Relaxed structures: La3PdZn

The outermost plane of La on both faces of a (110) film of La3PdZn was replaced by Y, Ce or Nd. The film has 20 atoms in its cell. They relaxed, at the in-plane lattice that an earlier step gave it.

A (110) film of La3PdZn, about 10 Å thick (on the ordered crystal's own axes), relaxed in PBEsol:
20
Lattice="5.7174 -0.0002 0 -2.0931 8.7851 0 0 0 22.2794" pbc="T T F"
La 0.466 2.568 6.72
La 0.151 5.648 7.37
La 3.889 0.439 7.453
Zn 2.977 3.989 7.601
Pd -1.004 8.562 7.554
Zn 4.524 3.262 9.353
Pd 0.797 7.491 9.641
La 3.635 6.818 9.689
La 1.559 1.589 9.85
La 1.446 4.495 10.619
La 4.334 1.041 11.66
La 4.22 3.947 12.429
Pd 2.889 6.83 12.638
La 0.051 7.503 12.59
Zn 1.256 2.274 12.926
Zn 2.802 1.547 14.679
Pd -1.028 5.759 14.726
La 1.89 5.097 14.826
La 3.535 8.674 14.909
La -0.404 2.968 15.56

A (110) film of La3PdZn, about 10 Å thick (on the ordered crystal's own axes), relaxed in r2SCAN:
20
Lattice="5.7174 -0.0002 0 -2.0931 8.7851 0 0 0 22.2794" pbc="T T F"
La 0.396 2.594 6.517
La 0.018 5.661 7.227
La 3.785 0.419 7.274
Pd -1.116 8.602 7.398
Zn 2.931 3.935 7.504
Zn 4.467 3.257 9.313
Pd 0.677 7.491 9.524
La 3.533 6.9 9.674
La 1.523 1.577 9.781
La 1.434 4.496 10.516
La 4.345 1.04 11.764
La 4.256 3.959 12.499
La 0.153 7.422 12.605
Pd 3.009 6.83 12.755
Zn 1.312 2.279 12.966
Zn 2.849 1.602 14.775
Pd -0.915 5.72 14.881
La 1.995 5.117 15.006
La -2.049 8.66 15.052
La -0.334 2.942 15.763

A (110) film of La3PdZn, about 10 Å thick (on the ordered crystal's own axes), with Y for the outermost La, relaxed in PBEsol:
20
Lattice="5.7174 -0.0002 0 -2.0931 8.7851 0 0 0 21.8398" pbc="T T F"
Y 0.533 2.554 6.582
La -0.013 5.696 7.145
La 3.734 0.53 7.247
Pd -1.163 8.646 7.318
Zn 2.909 3.979 7.412
Zn 4.527 3.211 9.088
Pd 0.634 7.506 9.367
La 3.486 6.897 9.503
La 1.497 1.566 9.703
La 1.442 4.494 10.299
La 4.338 1.042 11.541
La 4.282 3.971 12.136
La 0.2 7.425 12.336
Pd 3.053 6.815 12.473
Zn 1.252 2.325 12.751
Zn 2.87 1.557 14.428
Pd -0.868 5.675 14.522
La 2.045 5.006 14.593
La -2.018 8.626 14.695
Y -0.471 2.982 15.257

A (110) film of La3PdZn, about 10 Å thick (on the ordered crystal's own axes), with Y for the outermost La, relaxed in r2SCAN:
20
Lattice="5.7174 -0.0002 0 -2.0931 8.7851 0 0 0 21.8398" pbc="T T F"
Y 0.419 2.563 6.475
La -0.084 5.672 7.011
La 3.662 0.444 7.058
Pd -1.232 8.641 7.194
Zn 2.932 3.83 7.257
Zn 4.469 3.198 9.072
Pd 0.587 7.468 9.296
La 3.447 6.934 9.479
La 1.499 1.54 9.634
La 1.432 4.47 10.213
La 4.347 1.066 11.627
La 4.281 3.996 12.206
La 0.24 7.387 12.361
Pd 3.099 6.853 12.544
Zn 1.31 2.338 12.768
Zn 2.847 1.706 14.583
Pd -0.8 5.681 14.646
La 2.117 5.093 14.781
La -1.947 8.649 14.829
Y -0.357 2.973 15.365

A (110) film of La3PdZn, about 10 Å thick (on the ordered crystal's own axes), with Ce for the outermost La, spin-polarized, relaxed in PBEsol:
20
Lattice="5.7174 -0.0002 0 -2.0931 8.7851 0 0 0 21.8398" pbc="T T F"
Ce 0.325 2.568 6.965
La 0.292 5.518 7.136
La 3.876 0.42 7.194
Zn 3.033 3.828 7.309
Pd -0.996 8.429 7.395
Zn 4.431 3.476 9.319
La 1.507 1.799 9.366
La 3.679 6.677 9.407
Pd 0.862 7.454 9.451
La 1.385 4.563 10.639
La 4.394 0.974 11.201
Pd 2.824 6.867 12.389
La 0.007 7.644 12.433
Zn 1.348 2.06 12.521
La 4.272 3.737 12.473
Pd -1.036 5.893 14.444
Zn 2.746 1.709 14.531
La 1.903 5.117 14.645
La 5.487 0.018 14.704
Ce -0.263 2.969 14.875

A (110) film of La3PdZn, about 10 Å thick (on the ordered crystal's own axes), with Nd for the outermost La, spin-polarized, relaxed in PBEsol:
20
Lattice="5.7174 -0.0002 0 -2.0931 8.7851 0 0 0 21.8398" pbc="T T F"
Nd 0.497 2.56 6.533
La 0.172 5.637 7.143
La 3.898 0.573 7.249
Pd -0.989 8.56 7.345
Zn 2.981 4.002 7.432
Zn 4.554 3.297 9.159
Pd 0.807 7.504 9.404
La 3.64 6.832 9.461
La 1.528 1.611 9.616
La 1.47 4.529 10.42
La 4.31 1.007 11.419
La 4.251 3.925 12.224
Pd 2.879 6.818 12.436
La 0.046 7.489 12.378
Zn 1.225 2.239 12.68
Zn 2.798 1.534 14.408
Pd -1.042 5.762 14.494
La 1.881 4.963 14.591
La 3.514 8.685 14.697
Nd -0.435 2.977 15.307
